Relaxed structures: Na4TeO5

In Na4TeO5, every Te atom was replaced by S or Se. Each began in the structure of Na4TeO5, and the atoms and the lattice relaxed within its symmetry.

Na4SO5 (I4), relaxed in PBEsol:
{"group": "I4", "cell": {"a": 7.009, "c": 4.806}, "sites": [["Na", "8c", 0.1053, 0.2907, 0.0244], ["O", "2a", 0, 0, 0.1577], ["O", "8c", 0.0647, 0.2221, 0.5468], ["S", "2a", 0, 0, 0.4793]]}

Na4SO5 (I4), relaxed in r2SCAN:
{"group": "I4", "cell": {"a": 6.936, "c": 4.802}, "sites": [["Na", "8c", 0.0999, 0.2932, 0.0248], ["O", "2a", 0, 0, 0.1589], ["O", "8c", 0.0673, 0.2233, 0.5462], ["S", "2a", 0, 0, 0.4788]]}

Na4SeO5 (I4), relaxed in PBEsol:
{"group": "I4", "cell": {"a": 7.139, "c": 4.874}, "sites": [["Na", "8c", 0.1026, 0.294, 0.0275], ["O", "2a", 0, 0, 0.1331], ["O", "8c", 0.0706, 0.2364, 0.5488], ["Se", "2a", 0, 0, 0.4836]]}

Na4SeO5 (I4), relaxed in r2SCAN:
{"group": "I4", "cell": {"a": 7.066, "c": 4.869}, "sites": [["Na", "8c", 0.0976, 0.2962, 0.0276], ["O", "2a", 0, 0, 0.1349], ["O", "8c", 0.0729, 0.2374, 0.5483], ["Se", "2a", 0, 0, 0.4832]]}

Na4SeO5 (I4), held on the lattice of Na4TeO5, relaxed in HSE06:
{"group": "I4", "cell": {"a": 7.303, "c": 4.852}, "sites": [["Na", "8c", 0.114, 0.2895, 0.0283], ["O", "2a", 0, 0, 0.134], ["O", "8c", 0.0646, 0.2293, 0.5482], ["Se", "2a", 0, 0, 0.4819]]}

Na4SeO5 (I4), held on the lattice of Na4TeO5, relaxed in PBEsol:
{"group": "I4", "cell": {"a": 7.325, "c": 4.799}, "sites": [["Na", "8c", 0.113, 0.2899, 0.0307], ["O", "2a", 0, 0, 0.1261], ["O", "8c", 0.0657, 0.2319, 0.5477], ["Se", "2a", 0, 0, 0.4823]]}

Na4SeO5 (I4), held on the lattice of Na4TeO5, relaxed in r2SCAN:
{"group": "I4", "cell": {"a": 7.235, "c": 4.829}, "sites": [["Na", "8c", 0.1077, 0.2924, 0.03], ["O", "2a", 0, 0, 0.1304], ["O", "8c", 0.0683, 0.2332, 0.5473], ["Se", "2a", 0, 0, 0.482]]}
